In5GaP4Sb2 (Cm)

In5GaP4Sb2 was derived from Ga3P2Sb (Cm; itself made from GaP by substitution) by replacing 83.3% of the Ga by In in an ordered pattern.

Method
r2SCAN: meta-GGA DFT (VASP), gave the structure
G0W0@r2SCAN: many-body GW (VASP), at the r2SCAN geometry

Computing times, on virtual CPUs of a shared Intel Xeon server
Method | k-points | One run
r2SCAN (VASP) | 7×7×3 | 2.9 min on 8 CPUs
MS-PBEl (VASP) | 7×7×3 | 4.7 min on 4 CPUs
HSE06 (VASP) | 4×4×2 | 9.2 min on 16 CPUs
G0W0@r2SCAN (VASP) | 3×3×1 | 6.5 min on 16 CPUs
evGW0@r2SCAN (VASP) | 3×3×1 | 24 min on 16 CPUs
One run is the wall time to compute the 12-atom cell from scratch, at fixed geometry with those k-points, plus any analysis of its bands, orbitals and charges, which differs between methods.

The G0W0@r2SCAN gap is rough, as its basis and k-mesh aren't fully converged. Spin-orbit coupling is left out of the properties listed below, though the crystal holds Sb. The formation energy's elemental references include orthorhombic P.

Structure
data_In5GaP4Sb2
_symmetry_space_group_name_H-M 'Cm'
_symmetry_Int_Tables_number 8
_cell_length_a 15.904
_cell_length_b 4.253
_cell_length_c 10.184
_cell_angle_alpha 90
_cell_angle_beta 105.9
_cell_angle_gamma 90
loop_
_atom_site_label
_atom_site_fract_x
_atom_site_fract_y
_atom_site_fract_z
P1 0.2654 0 0.4113
P2 0.928 0 0.7381
P3 0.6597 0 0.6914
P4 0.3098 0 0.9977
In1 0.3722 0 0.2614
In2 0.1201 0 0.232
In3 0.0611 0 0.6372
In4 0.779 0 0.5575
Ga1 0.7302 0 0.9286
In5 0.436 0 0.8839
Sb1 0.984 0 0.3526
Sb2 0.6066 0 0.0563

Properties
Method | Band gap (eV) | Formation energy (eV/atom) | Volume per atom (Å³)
r2SCAN | 0.15 | −0.281 | 27.60
G0W0@r2SCAN | 0.48 | n/a | n/a

The r2SCAN gap is so narrow that the bands may be crossed or inverted. The self-consistent evGW0@r2SCAN in the program VASP gives a band gap of 0.53 eV. PBEsol in the program VASP disagrees on the formation energy, giving −0.130 eV/atom.

Stability
At 0 K, the machine-learned potential MACE-MPA-0 finds no imaginary vibration in a supercell of 24 atoms. Its r2SCAN energy of mixing from Ga3P2Sb and In3P2Sb in the Cm structure is +8 meV/atom.